Crystal record: Co2Pt2SnSb (R3m)

Co2Pt2SnSb was derived from Mn2Pt2SnSb (R3m; itself made from MnPtSn by substitution) by replacing Mn by Co.

The geometry is from PBEsol (VASP, 500 eV cutoff) under symmetry constraints. Single-point runs followed with SCAN (VASP). Values from the machine-learned potential PET-OMat-S follow a separate relaxation.

Computing times, on virtual CPUs of a shared server
Method | k-points | One run
PBEsol (VASP) | 9×9×9 | 1.9 min on 6 CPUs
SCAN (VASP) | 9×9×9 | 11 min on 8 CPUs
PET-OMat-S | n/a | under 1 s on 1 CPU
One run is the wall time to compute the 6-atom cell from scratch, at fixed geometry with those k-points, plus any analysis of its bands, orbitals and charges, which differs between methods.

The density of states is a broadened average over interpolated bands, and can be 20% or more from the value at the Fermi level itself. The spins were started parallel, and another order may lie lower.

data_Co2Pt2SnSb
_symmetry_space_group_name_H-M 'R3m'
_symmetry_Int_Tables_number 160
_cell_length_a 4.269
_cell_length_b 4.269
_cell_length_c 20.756
_cell_angle_alpha 90
_cell_angle_beta 90
_cell_angle_gamma 120
loop_
_atom_site_label
_atom_site_fract_x
_atom_site_fract_y
_atom_site_fract_z
Co1 0 0 0.9971
Co2 0 0 0.5039
Sn1 0 0 0.2512
Sb1 0 0 0.7477
Pt1 0 0 0.3774
Pt2 0 0 0.8728

Formation energy (eV/atom): PBEsol gives 0.012, PET-OMat-S gives −0.026
Spin moment per atom (μB): PBEsol gives 0.62, SCAN gives 0.68
Volume per atom (Å³): PBEsol gives 18.20, PET-OMat-S gives 19.00
Bulk modulus (GPa): PET-OMat-S gives 118
Density of states at E_F (states/eV per atom): PBEsol gives 1.53, SCAN gives 0.44

It has no band gap in PBEsol, and the states at the Fermi level are mainly Co d. Local-orbital PBE in the program CP2K has no result, as it didn't converge within the allowed steps.

At 0 K, PET-OMat-S finds no imaginary vibration in a supercell of 24 atoms.